Relaxed structures: Li2PbHfSe4

In Li2PbHfSe4, one Pb atom in 4 was replaced by Sb or Bi. All runs used one cell of 32 atoms, in which the atoms and the lattice relaxed.

Li2PbHfSe4 (Pmm2), relaxed in PBEsol (GPAW):
{"group": "Pmm2", "cell": {"a": 3.889, "b": 5.412, "c": 8.7}, "sites": [["Hf", "1a", 0, 0, 0.6593], ["Li", "1a", 0, 0, 0.0741], ["Li", "1d", 0.5, 0.5, 0.8665], ["Pb", "1d", 0.5, 0.5, 0.3376], ["Se", "1b", 0, 0.5, 0.1005], ["Se", "1b", 0, 0.5, 0.6428], ["Se", "1c", 0.5, 0, 0.4502], ["Se", "1c", 0.5, 0, 0.869]]}

Li2PbHfSe4 (Pmm2), relaxed in PBE (VASP):
{"group": "Pmm2", "cell": {"a": 3.953, "b": 5.408, "c": 9.102}, "sites": [["Hf", "1a", 0, 0, 0.6619], ["Li", "1a", 0, 0, 0.0572], ["Li", "1d", 0.5, 0.5, 0.8623], ["Pb", "1d", 0.5, 0.5, 0.3337], ["Se", "1b", 0, 0.5, 0.1052], ["Se", "1b", 0, 0.5, 0.651], ["Se", "1c", 0.5, 0, 0.4629], ["Se", "1c", 0.5, 0, 0.8658]]}

Li2PbHfSe4 (Pmm2), relaxed in LDA (SIESTA):
{"group": "Pmm2", "cell": {"a": 3.862, "b": 5.389, "c": 8.549}, "sites": [["Hf", "1a", 0, 0, 0.6606], ["Li", "1a", 0, 0, 0.082], ["Li", "1d", 0.5, 0.5, 0.8655], ["Pb", "1d", 0.5, 0.5, 0.3357], ["Se", "1b", 0, 0.5, 0.093], ["Se", "1b", 0, 0.5, 0.6435], ["Se", "1c", 0.5, 0, 0.4483], ["Se", "1c", 0.5, 0, 0.8713]]}

Sb substituting for Pb in Li2PbHfSe4 (Pmm2), 1 in 4, relaxed in PBEsol (GPAW):
{"group": "Fmm2", "cell": {"a": 10.886, "b": 15.52, "c": 17.022}, "sites": [["Hf", "16e", 0.2491, 0.1251, 0.7968], ["Li", "4a", 0, 0, 0.1912], ["Li", "4a", 0, 0, 0.6906], ["Li", "8c", 0, 0.2455, 0.1968], ["Li", "16e", 0.2471, 0.1239, 0.0853], ["Pb", "4a", 0, 0, 0.959], ["Pb", "8c", 0, 0.2465, 0.9514], ["Sb", "4a", 0, 0, 0.4501], ["Se", "8b", 0.25, 0.25, 0.1892], ["Se", "8b", 0.25, 0.25, 0.4044], ["Se", "8c", 0, 0.117, 0.5642], ["Se", "8c", 0, 0.1227, 0.3068], ["Se", "8c", 0, 0.1241, 0.8017], ["Se", "8c", 0, 0.1268, 0.078], ["Se", "8d", 0.2467, 0, 0.4077], ["Se", "8d", 0.2498, 0, 0.6901]]}

Sb substituting for Pb in Li2PbHfSe4 (Pmm2), 1 in 4, relaxed in PBE (VASP):
{"group": "Fmm2", "cell": {"a": 10.918, "b": 15.779, "c": 17.717}, "sites": [["Hf", "16e", 0.2492, 0.125, 0.7954], ["Li", "4a", 0, 0, 0.1913], ["Li", "4a", 0, 0, 0.6937], ["Li", "8c", 0, 0.2424, 0.2007], ["Li", "16e", 0.245, 0.1239, 0.0941], ["Pb", "4a", 0, 0, 0.9606], ["Pb", "8c", 0, 0.2465, 0.9514], ["Sb", "4a", 0, 0, 0.4509], ["Se", "8b", 0.25, 0.25, 0.1905], ["Se", "8b", 0.25, 0.25, 0.3978], ["Se", "8c", 0, 0.1163, 0.5604], ["Se", "8c", 0, 0.1223, 0.304], ["Se", "8c", 0, 0.1245, 0.7993], ["Se", "8c", 0, 0.1276, 0.0759], ["Se", "8d", 0.2476, 0, 0.4014], ["Se", "8d", 0.2492, 0, 0.6914]]}

Sb substituting for Pb in Li2PbHfSe4 (Pmm2), 1 in 4, relaxed in LDA (SIESTA):
{"group": "Fmm2", "cell": {"a": 10.851, "b": 15.425, "c": 16.691}, "sites": [["Hf", "16e", 0.249, 0.125, 0.7963], ["Li", "4a", 0, 0, 0.1923], ["Li", "4a", 0, 0, 0.6912], ["Li", "8c", 0, 0.2475, 0.1959], ["Li", "16e", 0.2472, 0.1242, 0.0804], ["Pb", "4a", 0, 0, 0.9596], ["Pb", "8c", 0, 0.2466, 0.9529], ["Sb", "4a", 0, 0, 0.4515], ["Se", "8b", 0.25, 0.25, 0.1881], ["Se", "8b", 0.25, 0.25, 0.4059], ["Se", "8c", 0, 0.1182, 0.5695], ["Se", "8c", 0, 0.1231, 0.3062], ["Se", "8c", 0, 0.1241, 0.8013], ["Se", "8c", 0, 0.1266, 0.0815], ["Se", "8d", 0.2474, 0, 0.4091], ["Se", "8d", 0.2499, 0, 0.6889]]}

Bi substituting for Pb in Li2PbHfSe4 (Pmm2), 1 in 4, relaxed in PBEsol (GPAW):
{"group": "Fmm2", "cell": {"a": 10.887, "b": 15.539, "c": 17.151}, "sites": [["Bi", "4a", 0, 0, 0.4493], ["Hf", "16e", 0.2482, 0.1255, 0.7961], ["Li", "4a", 0, 0, 0.1918], ["Li", "4a", 0, 0, 0.69], ["Li", "8c", 0, 0.2476, 0.1952], ["Li", "16e", 0.248, 0.1243, 0.0872], ["Pb", "4a", 0, 0, 0.9607], ["Pb", "8c", 0, 0.2461, 0.9522], ["Se", "8b", 0.25, 0.25, 0.1894], ["Se", "8b", 0.25, 0.25, 0.403], ["Se", "8c", 0, 0.1207, 0.567], ["Se", "8c", 0, 0.1238, 0.3055], ["Se", "8c", 0, 0.1239, 0.8017], ["Se", "8c", 0, 0.1267, 0.0779], ["Se", "8d", 0.2497, 0, 0.9051], ["Se", "8d", 0.2499, 0, 0.6903]]}

Bi substituting for Pb in Li2PbHfSe4 (Pmm2), 1 in 4, relaxed in PBE (VASP):
{"group": "Fmm2", "cell": {"a": 10.899, "b": 15.806, "c": 17.88}, "sites": [["Bi", "4a", 0, 0, 0.4493], ["Hf", "16e", 0.2482, 0.1254, 0.7945], ["Li", "4a", 0, 0, 0.1925], ["Li", "4a", 0, 0, 0.6936], ["Li", "8c", 0, 0.2441, 0.1999], ["Li", "16e", 0.2473, 0.1242, 0.0956], ["Pb", "4a", 0, 0, 0.9633], ["Pb", "8c", 0, 0.2456, 0.9528], ["Se", "8b", 0.25, 0.25, 0.1907], ["Se", "8b", 0.25, 0.25, 0.3963], ["Se", "8c", 0, 0.1199, 0.5624], ["Se", "8c", 0, 0.123, 0.303], ["Se", "8c", 0, 0.1246, 0.7986], ["Se", "8c", 0, 0.1274, 0.0764], ["Se", "8d", 0.2488, 0, 0.8987], ["Se", "8d", 0.2493, 0, 0.6915]]}

Bi substituting for Pb in Li2PbHfSe4 (Pmm2), 1 in 4, relaxed in LDA (SIESTA):
{"group": "Fmm2", "cell": {"a": 10.849, "b": 15.44, "c": 16.829}, "sites": [["Bi", "4a", 0, 0, 0.4505], ["Hf", "16e", 0.248, 0.1254, 0.7956], ["Li", "4a", 0, 0, 0.1929], ["Li", "4a", 0, 0, 0.6902], ["Li", "8c", 0, 0.2489, 0.1948], ["Li", "16e", 0.2481, 0.1246, 0.0826], ["Pb", "4a", 0, 0, 0.9614], ["Pb", "8c", 0, 0.2461, 0.9535], ["Se", "8b", 0.25, 0.25, 0.1883], ["Se", "8b", 0.25, 0.25, 0.4043], ["Se", "8c", 0, 0.1213, 0.5716], ["Se", "8c", 0, 0.1238, 0.8014], ["Se", "8c", 0, 0.1241, 0.3051], ["Se", "8c", 0, 0.1266, 0.0817], ["Se", "8d", 0.2494, 0, 0.9064], ["Se", "8d", 0.2499, 0, 0.689]]}
